Relaxed structures: In2AlGaS6

In In2AlGaS6, every S atom was replaced by O, Se or Te. Each began in the structure of In2AlGaS6, and the atoms and the lattice relaxed within its symmetry.

In2AlGaS6 (P1), relaxed in PBEsol (VASP):
10
Lattice="2.9825 -2.2203 -5.5368 2.9938 -5.9724 -0.0028 -7.1911 0.0047 0.0076" pbc="T T T"
S 2.683 -2.506 -5.136
Ga -1.513 -6.297 -4.814
S 0.438 -5.186 -4.171
Al 2.075 -6.81 -4.04
S 4.01 -5.811 -3.255
In -3.531 -3.331 -3.11
S -1.493 -2.192 -2.281
In 0.074 -4.131 -1.926
S -5.089 -2.905 -1.18
S -0.887 -5.687 -0.395

In2AlGaSe6 (P1), held on the lattice of In2AlGaS6, relaxed in PBEsol (VASP):
10
Lattice="2.9823 -2.2202 -5.5364 2.9936 -5.972 -0.0028 -7.191 0.0045 0.0075" pbc="T T T"
Se 2.786 -2.55 -5.369
Ga -1.501 -6.258 -4.859
Se 0.533 -5.016 -4.334
Al 2.086 -6.835 -3.988
In -3.613 -3.37 -3.146
Se -3.075 -5.904 -3.03
Se -1.631 -2.13 -2.086
In -0.003 -4.169 -1.943
Se -5.219 -2.705 -1.193
Se -0.789 -5.912 -0.351
